Relaxed structures: Ta5Ru

Shear strain was applied to Ta5Ru between [010] and [100]. The strain is the decrease of the right angle between them, in hundredths of a radian. Indices refer to the conventional cell of the ordered crystal (Cmmm). On the cubic axes of the simpler crystal in which Ta and Ru aren't told apart, [010] is of the type <100> and [100] is of the type <110>. Only the atoms relaxed in the strained cells.

Ta5Ru (Cmmm), relaxed in rVV10 (our DFT code):
{"group": "Cmmm", "cell": {"a": 4.63, "b": 9.907, "c": 4.619}, "sites": [["Ru", "2c", 0, 0.5, 0.5], ["Ta", "2a", 0, 0, 0], ["Ta", "4i", 0, 0.3359, 0], ["Ta", "4j", 0, 0.1614, 0.5]]}

Ta5Ru (Cmmm), relaxed in GAM (VASP):
{"group": "Cmmm", "cell": {"a": 4.599, "b": 9.845, "c": 4.599}, "sites": [["Ru", "2c", 0, 0.5, 0.5], ["Ta", "2a", 0, 0, 0], ["Ta", "4i", 0, 0.3357, 0], ["Ta", "4j", 0, 0.1609, 0.5]]}

Ta5Ru (Cmmm), relaxed in HISS+SOC (our DFT code):
{"group": "Cmmm", "cell": {"a": 4.588, "b": 9.818, "c": 4.533}, "sites": [["Ru", "2c", 0, 0.5, 0.5], ["Ta", "2a", 0, 0, 0], ["Ta", "4i", 0, 0.3374, 0], ["Ta", "4j", 0, 0.1592, 0.5]]}

Ta5Ru (Cmmm), +1.5% shear strain between [010] and [100], relaxed in r2SCAN (our DFT code):
{"group": "P2/m", "cell": {"a": 4.579, "b": 4.565, "c": 5.385, "beta": 114.3}, "sites": [["Ru", "1e", 0.5, 0.5, 0], ["Ta", "1a", 0, 0, 0], ["Ta", "2m", 0.336, 0, 0.6728], ["Ta", "2n", 0.162, 0.5, 0.3211]]}

Ta5Ru (Cmmm), +1.5% shear strain between [010] and [100], relaxed in PBEsol (VASP):
{"group": "P2/m", "cell": {"a": 4.555, "b": 4.541, "c": 5.346, "beta": 114.36}, "sites": [["Ru", "1e", 0.5, 0.5, 0], ["Ta", "1a", 0, 0, 0], ["Ta", "2m", 0.336, 0, 0.6725], ["Ta", "2n", 0.1627, 0.5, 0.3232]]}

Ta5Ru (Cmmm), +1.5% shear strain between [010] and [100], relaxed in rVV10 (our DFT code):
{"group": "P2/m", "cell": {"a": 4.63, "b": 4.619, "c": 5.436, "beta": 114.34}, "sites": [["Ru", "1e", 0.5, 0.5, 0], ["Ta", "1a", 0, 0, 0], ["Ta", "2m", 0.3357, 0, 0.6718], ["Ta", "2n", 0.1626, 0.5, 0.3229]]}

Ta5Ru (Cmmm), +1.5% shear strain between [010] and [100], relaxed in GAM (VASP):
{"group": "P2/m", "cell": {"a": 4.6, "b": 4.599, "c": 5.402, "beta": 114.33}, "sites": [["Ru", "1e", 0.5, 0.5, 0], ["Ta", "1a", 0, 0, 0], ["Ta", "2m", 0.3355, 0, 0.6714], ["Ta", "2n", 0.1621, 0.5, 0.3219]]}

Ta5Ru (Cmmm), +1.5% shear strain between [010] and [100], relaxed in HSE06 (our DFT code):
{"group": "P2/m", "cell": {"a": 4.577, "b": 4.543, "c": 5.394, "beta": 114.25}, "sites": [["Ru", "1e", 0.5, 0.5, 0], ["Ta", "1a", 0, 0, 0], ["Ta", "2m", 0.3363, 0, 0.6737], ["Ta", "2n", 0.1617, 0.5, 0.3201]]}

Ta5Ru (Cmmm), +1.5% shear strain between [010] and [100], relaxed in HISS+SOC (our DFT code):
{"group": "P2/m", "cell": {"a": 4.589, "b": 4.532, "c": 5.388, "beta": 114.34}, "sites": [["Ru", "1e", 0.5, 0.5, 0], ["Ta", "1a", 0, 0, 0], ["Ta", "2m", 0.3368, 0, 0.6748], ["Ta", "2n", 0.161, 0.5, 0.3184]]}

Ta5Ru (Cmmm), +3% shear strain between [010] and [100], relaxed in r2SCAN (our DFT code):
{"group": "P2/m", "cell": {"a": 4.579, "b": 4.565, "c": 5.354, "beta": 113.59}, "sites": [["Ru", "1e", 0.5, 0.5, 0], ["Ta", "1a", 0, 0, 0], ["Ta", "2m", 0.3357, 0, 0.6727], ["Ta", "2n", 0.1632, 0.5, 0.3212]]}

Ta5Ru (Cmmm), +3% shear strain between [010] and [100], relaxed in PBEsol (VASP):
{"group": "P2/m", "cell": {"a": 4.556, "b": 4.541, "c": 5.315, "beta": 113.65}, "sites": [["Ru", "1e", 0.5, 0.5, 0], ["Ta", "1a", 0, 0, 0], ["Ta", "2m", 0.3358, 0, 0.6724], ["Ta", "2n", 0.1637, 0.5, 0.3233]]}

Ta5Ru (Cmmm), +3% shear strain between [010] and [100], relaxed in rVV10 (our DFT code):
{"group": "P2/m", "cell": {"a": 4.63, "b": 4.619, "c": 5.405, "beta": 113.63}, "sites": [["Ru", "1e", 0.5, 0.5, 0], ["Ta", "1a", 0, 0, 0], ["Ta", "2m", 0.3355, 0, 0.6718], ["Ta", "2n", 0.1637, 0.5, 0.3229]]}

Ta5Ru (Cmmm), +3% shear strain between [010] and [100], relaxed in GAM (VASP):
{"group": "P2/m", "cell": {"a": 4.6, "b": 4.599, "c": 5.371, "beta": 113.62}, "sites": [["Ru", "1e", 0.5, 0.5, 0], ["Ta", "1a", 0, 0, 0], ["Ta", "2m", 0.3354, 0, 0.6714], ["Ta", "2n", 0.1633, 0.5, 0.322]]}

Ta5Ru (Cmmm), +3% shear strain between [010] and [100], relaxed in HSE06 (our DFT code):
{"group": "P2/m", "cell": {"a": 4.578, "b": 4.543, "c": 5.363, "beta": 113.53}, "sites": [["Ru", "1e", 0.5, 0.5, 0], ["Ta", "1a", 0, 0, 0], ["Ta", "2m", 0.3358, 0, 0.6735], ["Ta", "2n", 0.1632, 0.5, 0.3201]]}

Ta5Ru (Cmmm), +3% shear strain between [010] and [100], relaxed in HISS+SOC (our DFT code):
{"group": "P2/m", "cell": {"a": 4.589, "b": 4.532, "c": 5.357, "beta": 113.63}, "sites": [["Ru", "1e", 0.5, 0.5, 0], ["Ta", "1a", 0, 0, 0], ["Ta", "2m", 0.3362, 0, 0.6746], ["Ta", "2n", 0.1628, 0.5, 0.3184]]}

Ta5Ru (Cmmm), +4.5% shear strain between [010] and [100], relaxed in r2SCAN (our DFT code):
{"group": "P2/m", "cell": {"a": 4.58, "b": 4.565, "c": 5.323, "beta": 112.87}, "sites": [["Ru", "1e", 0.5, 0.5, 0], ["Ta", "1a", 0, 0, 0], ["Ta", "2m", 0.3354, 0, 0.6725], ["Ta", "2n", 0.1644, 0.5, 0.3213]]}

Ta5Ru (Cmmm), +4.5% shear strain between [010] and [100], relaxed in PBEsol (VASP):
{"group": "P2/m", "cell": {"a": 4.556, "b": 4.541, "c": 5.284, "beta": 112.93}, "sites": [["Ru", "1e", 0.5, 0.5, 0], ["Ta", "1a", 0, 0, 0], ["Ta", "2m", 0.3357, 0, 0.6723], ["Ta", "2n", 0.1646, 0.5, 0.3233]]}

Ta5Ru (Cmmm), +4.5% shear strain between [010] and [100], relaxed in rVV10 (our DFT code):
{"group": "P2/m", "cell": {"a": 4.631, "b": 4.619, "c": 5.374, "beta": 112.92}, "sites": [["Ru", "1e", 0.5, 0.5, 0], ["Ta", "1a", 0, 0, 0], ["Ta", "2m", 0.3353, 0, 0.6717], ["Ta", "2n", 0.1647, 0.5, 0.323]]}

Ta5Ru (Cmmm), +4.5% shear strain between [010] and [100], relaxed in GAM (VASP):
{"group": "P2/m", "cell": {"a": 4.601, "b": 4.599, "c": 5.34, "beta": 112.91}, "sites": [["Ru", "1e", 0.5, 0.5, 0], ["Ta", "1a", 0, 0, 0], ["Ta", "2m", 0.3353, 0, 0.6714], ["Ta", "2n", 0.1643, 0.5, 0.3221]]}

Ta5Ru (Cmmm), +4.5% shear strain between [010] and [100], relaxed in HSE06 (our DFT code):
{"group": "P2/m", "cell": {"a": 4.578, "b": 4.543, "c": 5.332, "beta": 112.82}, "sites": [["Ru", "1e", 0.5, 0.5, 0], ["Ta", "1a", 0, 0, 0], ["Ta", "2m", 0.3353, 0, 0.6732], ["Ta", "2n", 0.1645, 0.5, 0.3201]]}

Ta5Ru (Cmmm), +4.5% shear strain between [010] and [100], relaxed in HISS+SOC (our DFT code):
{"group": "P2/m", "cell": {"a": 4.59, "b": 4.532, "c": 5.326, "beta": 112.92}, "sites": [["Ru", "1e", 0.5, 0.5, 0], ["Ta", "1a", 0, 0, 0], ["Ta", "2m", 0.3356, 0, 0.6743], ["Ta", "2n", 0.1643, 0.5, 0.3184]]}
